Relaxed structures: Hf6VCN6

The amount of F in Hf6VCN6 was varied, by putting it in place of one N atom (site 1 of 3) in cells of 28 and 14 atoms. In each cell the atoms and the lattice relaxed.

Hf6VCN6 (I4/mmm), relaxed in PBEsol:
{"group": "I4/mmm", "cell": {"a": 3.147, "c": 31.497}, "sites": [["C", "2a", 0, 0, 0], ["Hf", "4e", 0, 0, 0.0679], ["Hf", "4e", 0, 0, 0.2141], ["Hf", "4e", 0, 0, 0.358], ["N", "4e", 0, 0, 0.1417], ["N", "4e", 0, 0, 0.2861], ["N", "4e", 0, 0, 0.4299], ["V", "2b", 0, 0, 0.5]]}

Hf6VCN6 (I4/mmm), relaxed in HSE06:
{"group": "I4/mmm", "cell": {"a": 3.155, "c": 31.815}, "sites": [["C", "2a", 0, 0, 0], ["Hf", "4e", 0, 0, 0.0669], ["Hf", "4e", 0, 0, 0.2144], ["Hf", "4e", 0, 0, 0.3575], ["N", "4e", 0, 0, 0.1417], ["N", "4e", 0, 0, 0.2861], ["N", "4e", 0, 0, 0.4284], ["V", "2b", 0, 0, 0.5]]}

F substituting for N (site 1 of 3) in Hf6VCN6 (I4/mmm), 8.33% F, relaxed in r2SCAN:
28
Lattice="-3.1383 3.1383 0 -3.1415 -3.1415 0 -1.5707 -1.5707 16.6817" pbc="T T T"
C -3.141 -3.141 0.103
V -4.711 -1.572 0.18
V -1.571 -1.571 0.192
C -3.14 -0.002 0.197
Hf -3.141 -3.141 2.273
Hf -3.14 -0.002 2.323
N -4.711 -1.572 2.424
N -1.571 -1.571 2.426
N -3.141 -3.141 4.678
Hf -4.711 -1.572 4.689
Hf -1.571 -1.571 4.681
N -3.14 -0.002 4.69
Hf -3.141 -3.141 7.01
N -4.711 -1.572 7.002
N -1.571 -1.571 7.03
Hf -3.14 -0.002 7.001
N -3.141 -3.141 9.19
N -3.14 -0.002 9.193
Hf -4.711 -1.572 9.354
Hf -1.571 -1.571 9.465
Hf -3.141 -3.141 11.499
Hf -3.14 -0.002 11.507
N -1.571 -1.571 11.94
F -4.711 -1.572 12.653
N -3.14 -0.002 14.544
N -3.141 -3.141 14.55
Hf -1.571 -1.571 14.618
Hf -4.711 -1.572 14.769

F substituting for N (site 1 of 3) in Hf6VCN6 (I4/mmm), 8.33% F, relaxed in PBEsol:
28
Lattice="-3.1301 3.1301 0 -3.1342 -3.1342 0 -1.5671 -1.5671 16.3568" pbc="T T T"
C -3.134 -3.134 0.068
V -4.699 -1.569 0.151
V -1.567 -1.567 0.19
C -3.132 -0.002 0.18
Hf -3.134 -3.134 2.244
N -4.699 -1.569 2.348
N -1.567 -1.567 2.345
Hf -3.132 -0.002 2.3
N -3.134 -3.134 4.602
Hf -4.699 -1.569 4.617
Hf -1.567 -1.567 4.585
N -3.132 -0.002 4.617
Hf -3.134 -3.134 6.907
N -4.699 -1.569 6.883
N -1.567 -1.567 6.893
Hf -3.132 -0.002 6.896
N -3.134 -3.134 9.112
Hf -4.699 -1.569 9.128
N -3.132 -0.002 9.115
Hf -1.567 -1.567 9.279
Hf -3.134 -3.134 11.363
Hf -3.132 -0.002 11.371
N -1.567 -1.567 11.685
F -4.699 -1.569 12.347
N -3.134 -3.134 14.181
N -3.132 -0.002 14.164
Hf -1.567 -1.567 14.257
Hf -4.699 -1.569 14.45

F substituting for N (site 1 of 3) in Hf6VCN6 (I4/mmm), 16.7% F, relaxed in r2SCAN:
14
Lattice="0 -3.1282 0 -3.1282 0 0 1.5641 -1.5641 -17.3336" pbc="T T T"
C -1.564 -1.564 -17.068
V 0 -3.128 -17.045
Hf -1.564 -1.564 -14.916
N 0 -3.128 -14.79
Hf 0 -3.128 -12.519
N -1.564 -1.564 -12.527
N 0 -3.128 -10.169
Hf -1.564 -1.564 -10.216
N -1.564 -1.564 -8.001
Hf 0 -3.128 -7.777
Hf -1.564 -1.564 -5.647
F 0 -3.128 -4.153
N -1.564 -1.564 -1.966
Hf 0 -3.128 -1.876

F substituting for N (site 1 of 3) in Hf6VCN6 (I4/mmm), 16.7% F, relaxed in PBEsol:
14
Lattice="0 -3.1227 0 -3.1227 0 0 1.5613 -1.5613 -17.1117" pbc="T T T"
V 0 -3.123 -16.789
C -1.561 -1.561 -16.839
Hf -1.561 -1.561 -14.69
N 0 -3.123 -14.614
Hf 0 -3.123 -12.377
N -1.561 -1.561 -12.33
N 0 -3.123 -10.091
Hf -1.561 -1.561 -10.038
Hf 0 -3.123 -7.787
N -1.561 -1.561 -7.819
Hf -1.561 -1.561 -5.622
F 0 -3.123 -4.125
Hf 0 -3.123 -1.851
N -1.561 -1.561 -1.921

F substituting for N (site 1 of 3) in Hf6VCN6 (I4/mmm), 16.7% F, relaxed in HSE06:
14
Lattice="0 -3.1229 0 -3.1229 0 0 1.5615 -1.5615 -17.3719" pbc="T T T"
V 0 -3.123 -17.075
C -1.561 -1.561 -17.1
Hf -1.561 -1.561 -14.956
N 0 -3.123 -14.806
N -1.561 -1.561 -12.557
Hf 0 -3.123 -12.546
N 0 -3.123 -10.194
Hf -1.561 -1.561 -10.24
N -1.561 -1.561 -8.026
Hf 0 -3.123 -7.803
Hf -1.561 -1.561 -5.672
F 0 -3.123 -4.16
N -1.561 -1.561 -1.971
Hf 0 -3.123 -1.868
